Relaxed structures: Ta5Rh4Pd

Films of Ta5Rh4Pd were cut with (110) or (101) faces. Each has the bulk's composition, and bare surfaces. Indices refer to the conventional cell of the ordered crystal (P4/mmm). On the tetragonal axes of the simpler crystal in which Rh and Pd aren't told apart, (110) is of the type {110} and (101) is of the type {501}. The in-plane lattice was held at the bulk's, and all atoms relaxed.

Ta5Rh4Pd (P4/mmm), relaxed in PBEsol:
{"group": "P4/mmm", "cell": {"a": 2.826, "c": 19.363}, "sites": [["Pd", "1d", 0.5, 0.5, 0.5], ["Rh", "2h", 0.5, 0.5, 0.0985], ["Rh", "2h", 0.5, 0.5, 0.2974], ["Ta", "1a", 0, 0, 0], ["Ta", "2g", 0, 0, 0.1977], ["Ta", "2g", 0, 0, 0.3953]]}

The (110) surface of Ta5Rh4Pd (P4/mmm), 8.0 Å film, relaxed in r2SCAN:
40
Lattice="19.4448 0 0 0 4.0197 0 0 0 18.9941" pbc="T T F"
Rh 1.943 0 6.536
Rh 17.502 0 6.536
Ta 0 2.01 6.529
Ta 3.7 2.01 6.503
Ta 7.349 2.01 6.513
Ta 12.096 2.01 6.513
Ta 15.745 2.01 6.503
Rh 5.754 0 6.586
Pd 9.722 0 6.567
Rh 13.691 0 6.586
Pd 9.722 2.01 8.43
Ta 0 0 8.497
Ta 3.854 0 8.502
Ta 7.758 0 8.486
Ta 11.687 0 8.486
Ta 15.591 0 8.502
Rh 1.93 2.01 8.482
Rh 5.812 2.01 8.523
Rh 13.633 2.01 8.523
Rh 17.515 2.01 8.482
Rh 1.93 0 10.512
Rh 5.812 0 10.471
Rh 13.633 0 10.471
Rh 17.515 0 10.512
Ta 0 2.01 10.497
Ta 3.854 2.01 10.492
Ta 7.758 2.01 10.508
Ta 11.687 2.01 10.508
Ta 15.591 2.01 10.492
Pd 9.722 0 10.564
Rh 5.754 2.01 12.408
Pd 9.722 2.01 12.427
Rh 13.691 2.01 12.408
Ta 0 0 12.465
Ta 3.7 0 12.491
Ta 7.349 0 12.481
Ta 12.096 0 12.481
Ta 15.745 0 12.491
Rh 1.943 2.01 12.458
Rh 17.502 2.01 12.458

The (110) surface of Ta5Rh4Pd (P4/mmm), 8.0 Å film, relaxed in PBEsol:
40
Lattice="19.3636 0 0 0 3.9964 0 0 0 18.9941" pbc="T T F"
Ta 0 1.998 6.539
Ta 3.775 1.998 6.543
Ta 7.386 1.998 6.546
Ta 11.977 1.998 6.546
Ta 15.588 1.998 6.543
Rh 1.92 0 6.558
Rh 5.732 0 6.601
Pd 9.682 0 6.582
Rh 13.631 0 6.601
Rh 17.443 0 6.558
Pd 9.682 1.998 8.441
Ta 0 0 8.503
Ta 3.821 0 8.516
Ta 7.73 0 8.496
Ta 11.633 0 8.496
Ta 15.543 0 8.516
Rh 1.909 1.998 8.482
Rh 5.779 1.998 8.526
Rh 13.584 1.998 8.526
Rh 17.455 1.998 8.482
Rh 1.909 0 10.512
Rh 5.779 0 10.469
Rh 13.584 0 10.469
Rh 17.455 0 10.512
Ta 0 1.998 10.491
Ta 3.821 1.998 10.478
Ta 7.73 1.998 10.498
Ta 11.633 1.998 10.498
Ta 15.543 1.998 10.478
Pd 9.682 0 10.553
Ta 7.386 0 12.448
Ta 11.977 0 12.448
Rh 1.92 1.998 12.436
Rh 5.732 1.998 12.393
Pd 9.682 1.998 12.412
Rh 13.631 1.998 12.393
Rh 17.443 1.998 12.436
Ta 0 0 12.455
Ta 3.775 0 12.451
Ta 15.588 0 12.451

The (101) surface of Ta5Rh4Pd (P4/mmm), 11.2 Å film, relaxed in r2SCAN:
40
Lattice="19.6515 0 0 0 2.8424 0 0 0 23.6328" pbc="T T F"
Ta 11.544 0 6.614
Rh 1.769 1.421 6.676
Ta 15.448 0 7.198
Rh 5.459 1.421 7.18
Pd 9.34 1.421 7.584
Ta 19.41 0 7.739
Rh 13.298 1.421 8.047
Ta 3.433 0 8.166
Ta 7.128 0 8.647
Rh 17.228 1.421 8.596
Ta 11.124 0 9.213
Rh 1.383 1.421 9.387
Ta 15.031 0 9.782
Rh 5.129 1.421 9.915
Pd 8.885 1.421 10.4
Ta 18.841 0 10.458
Rh 12.849 1.421 10.884
Ta 3.046 0 11.124
Rh 16.709 1.421 11.488
Ta 6.801 0 11.647
Ta 10.802 0 11.985
Rh 0.894 1.421 12.145
Ta 14.556 0 12.509
Rh 4.753 1.421 12.749
Ta 18.413 0 13.175
Pd 8.717 1.421 13.233
Rh 12.473 1.421 13.718
Ta 2.571 0 13.85
Rh 16.219 1.421 14.245
Ta 6.478 0 14.42
Ta 10.474 0 14.985
Rh 0.374 1.421 15.037
Ta 14.17 0 15.467
Rh 4.304 1.421 15.586
Ta 17.844 0 15.894
Pd 8.262 1.421 16.048
Ta 2.154 0 16.435
Rh 12.144 1.421 16.453
Ta 6.059 0 17.019
Rh 15.833 1.421 16.957

The (101) surface of Ta5Rh4Pd (P4/mmm), 11.2 Å film, relaxed in PBEsol:
40
Lattice="19.5687 0 0 0 2.8259 0 0 0 23.6328" pbc="T T F"
Ta 11.5 0 6.647
Rh 1.749 1.413 6.702
Ta 15.375 0 7.214
Rh 5.444 1.413 7.212
Pd 9.322 1.413 7.616
Ta 19.303 0 7.742
Rh 13.239 1.413 8.091
Ta 3.415 0 8.173
Rh 17.137 1.413 8.632
Ta 7.121 0 8.665
Ta 11.083 0 9.247
Rh 1.357 1.413 9.385
Ta 14.968 0 9.807
Rh 5.108 1.413 9.916
Pd 8.863 1.413 10.414
Ta 18.754 0 10.458
Rh 12.802 1.413 10.906
Ta 3.028 0 11.106
Rh 16.64 1.413 11.505
Ta 6.773 0 11.631
Ta 10.755 0 12.002
Rh 0.888 1.413 12.128
Ta 14.5 0 12.527
Rh 4.727 1.413 12.727
Ta 18.343 0 13.175
Pd 8.665 1.413 13.219
Rh 12.421 1.413 13.717
Ta 2.56 0 13.825
Rh 16.171 1.413 14.247
Ta 6.446 0 14.386
Ta 10.407 0 14.968
Rh 0.391 1.413 15.001
Ta 14.113 0 15.46
Rh 4.289 1.413 15.542
Ta 17.794 0 15.891
Pd 8.206 1.413 16.017
Ta 2.154 0 16.419
Rh 12.084 1.413 16.421
Rh 15.779 1.413 16.931
Ta 6.028 0 16.986
